Relaxed structures: Cu2O

In Cu2O, every Cu atom was replaced by Na, Ag or In. Each began in the structure of Cu2O, and the atoms and the lattice relaxed within its symmetry.

Cu2O (Pn-3m), relaxed in rVV10 (Quantum ESPRESSO):
{"group": "Pn-3m", "origin": 2, "cell": {"a": 4.321}, "sites": [["Cu", "4c", 0, 0, 0.5], ["O", "2a", 0.25, 0.25, 0.25]]}

Na2O (Pn-3m), unstable to distortion according to a learned potential, relaxed in rVV10 (Quantum ESPRESSO):
{"group": "Pn-3m", "origin": 2, "cell": {"a": 5.03}, "sites": [["Na", "4c", 0, 0, 0.5], ["O", "2a", 0.25, 0.25, 0.25]]}

Ag2O (Pn-3m), relaxed in rVV10 (Quantum ESPRESSO):
{"group": "Pn-3m", "origin": 2, "cell": {"a": 4.823}, "sites": [["Ag", "4c", 0, 0, 0.5], ["O", "2a", 0.25, 0.25, 0.25]]}

In2O (Pn-3m), unstable to distortion according to a learned potential, relaxed in rVV10 (Quantum ESPRESSO):
{"group": "Pn-3m", "origin": 2, "cell": {"a": 5.162}, "sites": [["In", "4c", 0, 0, 0.5], ["O", "2a", 0.25, 0.25, 0.25]]}

In2O (Pn-3m), unstable to distortion according to a learned potential, relaxed in MS2 (VASP):
{"group": "Pn-3m", "origin": 2, "cell": {"a": 5.009}, "sites": [["In", "4c", 0, 0, 0.5], ["O", "2a", 0.25, 0.25, 0.25]]}
